Relaxed structures: WS2

In WS2, one W atom in 8 was replaced by Y or Rh. All runs used one cell of 24 atoms, in which the atoms and the lattice relaxed.

Y substituting for W in WS2 (P63/mmc), 1 in 8, spin-polarized, relaxed in r2SCAN+D3(BJ):
{"group": "P-6m2", "cell": {"a": 6.499, "c": 12.286}, "sites": [["S", "2g", 0, 0, 0.3753], ["S", "2i", "2/3", "1/3", 0.1206], ["S", "6n", 0.1783, 0.3565, 0.1317], ["S", "6n", 0.5, 0.0001, 0.3753], ["W", "1f", "2/3", "1/3", 0.5], ["W", "3j", 0.0136, 0.5068, 0], ["W", "3k", 0.1667, 0.3334, 0.5], ["Y", "1a", 0, 0, 0]]}

Y substituting for W in WS2 (P63/mmc), 1 in 8, spin-polarized, relaxed in rVV10:
{"group": "P-6m2", "cell": {"a": 6.592, "c": 12.357}, "sites": [["S", "2g", 0, 0, 0.3741], ["S", "2i", "2/3", "1/3", 0.1218], ["S", "6n", 0.1779, 0.3558, 0.1327], ["S", "6n", 0.5, 0.0001, 0.3741], ["W", "1f", "2/3", "1/3", 0.5], ["W", "3j", 0.0136, 0.5068, 0], ["W", "3k", 0.1667, 0.3334, 0.5], ["Y", "1a", 0, 0, 0]]}

Rh substituting for W in WS2 (P63/mmc), 1 in 8, spin-polarized, relaxed in r2SCAN+D3(BJ):
{"group": "P-6m2", "cell": {"a": 6.372, "c": 12.342}, "sites": [["Rh", "1a", 0, 0, 0], ["S", "2g", 0, 0, 0.3741], ["S", "2i", "2/3", "1/3", 0.1248], ["S", "6n", 0, 0.5, 0.374], ["S", "6n", 0.1692, 0.3383, 0.1262], ["W", "1f", "2/3", "1/3", 0.5], ["W", "3j", 0.0018, 0.5009, 0], ["W", "3k", 0.1667, 0.3333, 0.5]]}

Rh substituting for W in WS2 (P63/mmc), 1 in 8, spin-polarized, relaxed in rVV10 (doubtful):
{"group": "P-6m2", "cell": {"a": 6.469, "c": 12.408}, "sites": [["Rh", "1a", 0, 0, 0], ["S", "2g", 0, 0, 0.3728], ["S", "2i", "2/3", "1/3", 0.1263], ["S", "6n", 0, 0.5, 0.3728], ["S", "6n", 0.1703, 0.3407, 0.1271], ["W", "1f", "2/3", "1/3", 0.5], ["W", "3j", 0.0016, 0.5008, 0], ["W", "3k", 0.1667, 0.3334, 0.5]]}
